Relaxed structures: AlN

A uniaxial stress strained AlN along [111]. Positive strain is tensile. The atoms and the rest of the lattice relaxed, so that the only stress is the imposed one.

AlN (F-43m), relaxed in PBE+D4 (VASP):
{"group": "F-43m", "cell": {"a": 4.367}, "sites": [["Al", "4a", 0, 0, 0], ["N", "4d", 0.25, 0.25, 0.75]]}

AlN (F-43m), -0.75% uniaxial strain along [111], relaxed in PBE (Quantum ESPRESSO):
{"group": "R3m", "cell": {"a": 3.117, "c": 7.568}, "sites": [["Al", "3a", 0, 0, 0.0004], ["N", "3a", 0, 0, 0.7496]]}

AlN (F-43m), -0.75% uniaxial strain along [111], relaxed in PBE+D4 (VASP):
{"group": "R3m", "cell": {"a": 3.092, "c": 7.508}, "sites": [["Al", "3a", 0, 0, 0.0004], ["N", "3a", 0, 0, 0.7496]]}

AlN (F-43m), -0.75% uniaxial strain along [111], relaxed in PBEsol+D3(BJ) (SIESTA):
{"group": "R3m", "cell": {"a": 3.087, "c": 7.496}, "sites": [["Al", "3a", 0, 0, 0.0005], ["N", "3a", 0, 0, 0.7495]]}

AlN (F-43m), +0.75% uniaxial strain along [111], relaxed in PBE (Quantum ESPRESSO):
{"group": "R3m", "cell": {"a": 3.11, "c": 7.683}, "sites": [["Al", "3a", 0, 0, 0.0004], ["N", "3a", 0, 0, 0.2496]]}

AlN (F-43m), +0.75% uniaxial strain along [111], relaxed in PBE+D4 (VASP):
{"group": "R3m", "cell": {"a": 3.085, "c": 7.621}, "sites": [["Al", "3a", 0, 0, 0.9996], ["N", "3a", 0, 0, 0.7504]]}

AlN (F-43m), +0.75% uniaxial strain along [111], relaxed in PBEsol+D3(BJ) (SIESTA):
{"group": "R3m", "cell": {"a": 3.08, "c": 7.609}, "sites": [["Al", "3a", 0, 0, 0.0005], ["N", "3a", 0, 0, 0.2495]]}

AlN (F-43m), +1.5% uniaxial strain along [111], relaxed in PBE (Quantum ESPRESSO):
{"group": "R3m", "cell": {"a": 3.107, "c": 7.74}, "sites": [["Al", "3a", 0, 0, 0.0007], ["N", "3a", 0, 0, 0.2493]]}

AlN (F-43m), +1.5% uniaxial strain along [111], relaxed in PBE+D4 (VASP):
{"group": "R3m", "cell": {"a": 3.082, "c": 7.678}, "sites": [["Al", "3a", 0, 0, 0.0008], ["N", "3a", 0, 0, 0.2492]]}

AlN (F-43m), +1.5% uniaxial strain along [111], relaxed in PBEsol+D3(BJ) (SIESTA):
{"group": "R3m", "cell": {"a": 3.076, "c": 7.666}, "sites": [["Al", "3a", 0, 0, 0.9991], ["N", "3a", 0, 0, 0.7509]]}

AlN (F-43m), +1.5% uniaxial strain along [111], other dimensions held, relaxed in PBE (Quantum ESPRESSO):
{"group": "R3m", "cell": {"a": 3.113, "c": 7.74}, "sites": [["Al", "3a", 0, 0, 0.9994], ["N", "3a", 0, 0, 0.7506]]}

AlN (F-43m), +1.5% uniaxial strain along [111], other dimensions held, relaxed in PBE+D4 (VASP):
{"group": "R3m", "cell": {"a": 3.088, "c": 7.678}, "sites": [["Al", "3a", 0, 0, 0.0007], ["N", "3a", 0, 0, 0.2493]]}

AlN (F-43m), +1.5% uniaxial strain along [111], other dimensions held, relaxed in PBEsol+D3(BJ) (SIESTA):
{"group": "R3m", "cell": {"a": 3.083, "c": 7.666}, "sites": [["Al", "3a", 0, 0, 0.9993], ["N", "3a", 0, 0, 0.7507]]}
